Relaxed structures: K3NbO8

In K3NbO8, every K atom was replaced by Li, Na, Rb or Cs. Each began in the structure of K3NbO8, and the atoms and the lattice relaxed within its symmetry.

K3NbO8 (I-42m), relaxed in PBEsol (VASP):
{"group": "I-42m", "cell": {"a": 6.792, "c": 7.768}, "sites": [["K", "2b", 0, 0, 0.5], ["K", "4d", 0, 0.5, 0.25], ["Nb", "2a", 0, 0, 0], ["O", "8i", 0.1406, 0.1406, 0.8093], ["O", "8i", 0.213, 0.213, 0.9785]]}

Cs3NbO8 (I-42m), relaxed in PBEsol (VASP):
{"group": "I-42m", "cell": {"a": 7.372, "c": 8.188}, "sites": [["Cs", "2b", 0, 0, 0.5], ["Cs", "4d", 0, 0.5, 0.25], ["Nb", "2a", 0, 0, 0], ["O", "8i", 0.1302, 0.1302, 0.8197], ["O", "8i", 0.1968, 0.1968, 0.98]]}

Rb3NbO8 (I-42m), held on the lattice of K3NbO8, relaxed in PBEsol (VASP):
{"group": "I-42m", "cell": {"a": 6.792, "c": 7.768}, "sites": [["Nb", "2a", 0, 0, 0], ["O", "8i", 0.1387, 0.1387, 0.8099], ["O", "8i", 0.2121, 0.2121, 0.9781], ["Rb", "2b", 0, 0, 0.5], ["Rb", "4d", 0, 0.5, 0.25]]}
